Relaxed structures: Ge2As2Te5

In Ge2As2Te5, every As atom was replaced by P or Bi. Each began in the structure of Ge2As2Te5, and the atoms and the lattice relaxed within its symmetry.

Ge2P2Te5 (P-3m1), relaxed in rVV10 (our DFT code):
{"group": "P-3m1", "cell": {"a": 4.145, "c": 16.725}, "sites": [["Ge", "2d", "1/3", "2/3", 0.1103], ["P", "2c", 0, 0, 0.3256], ["Te", "1a", 0, 0, 0], ["Te", "2d", "1/3", "2/3", 0.4131], ["Te", "2d", "1/3", "2/3", 0.7824]]}

Ge2P2Te5 (P-3m1), relaxed in LDA (CP2K):
{"group": "P-3m1", "cell": {"a": 4.018, "c": 16.236}, "sites": [["Ge", "2d", "1/3", "2/3", 0.1092], ["P", "2c", 0, 0, 0.322], ["Te", "1a", 0, 0, 0], ["Te", "2d", "1/3", "2/3", 0.412], ["Te", "2d", "1/3", "2/3", 0.7842]]}

Ge2Bi2Te5 (P-3m1), relaxed in rVV10 (our DFT code):
{"group": "P-3m1", "cell": {"a": 4.403, "c": 17.519}, "sites": [["Bi", "2c", 0, 0, 0.3175], ["Ge", "2d", "1/3", "2/3", 0.0989], ["Te", "1a", 0, 0, 0], ["Te", "2d", "1/3", "2/3", 0.419], ["Te", "2d", "1/3", "2/3", 0.8044]]}

Ge2P2Te5 (P-3m1), held on the lattice of Ge2As2Te5, relaxed in r2SCAN+rVV10 (our DFT code):
{"group": "P-3m1", "cell": {"a": 4.112, "c": 16.859}, "sites": [["Ge", "2d", "1/3", "2/3", 0.1065], ["P", "2c", 0, 0, 0.3135], ["Te", "1a", 0, 0, 0], ["Te", "2d", "1/3", "2/3", 0.3984], ["Te", "2d", "1/3", "2/3", 0.7909]]}

Ge2P2Te5 (P-3m1), held on the lattice of Ge2As2Te5, relaxed in rVV10 (our DFT code):
{"group": "P-3m1", "cell": {"a": 4.224, "c": 16.921}, "sites": [["Ge", "2d", "1/3", "2/3", 0.1094], ["P", "2c", 0, 0, 0.323], ["Te", "1a", 0, 0, 0], ["Te", "2d", "1/3", "2/3", 0.4085], ["Te", "2d", "1/3", "2/3", 0.7845]]}

Ge2P2Te5 (P-3m1), held on the lattice of Ge2As2Te5, relaxed in LDA (CP2K):
{"group": "P-3m1", "cell": {"a": 4.089, "c": 16.434}, "sites": [["Ge", "2d", "1/3", "2/3", 0.1081], ["P", "2c", 0, 0, 0.3185], ["Te", "1a", 0, 0, 0], ["Te", "2d", "1/3", "2/3", 0.4065], ["Te", "2d", "1/3", "2/3", 0.7868]]}
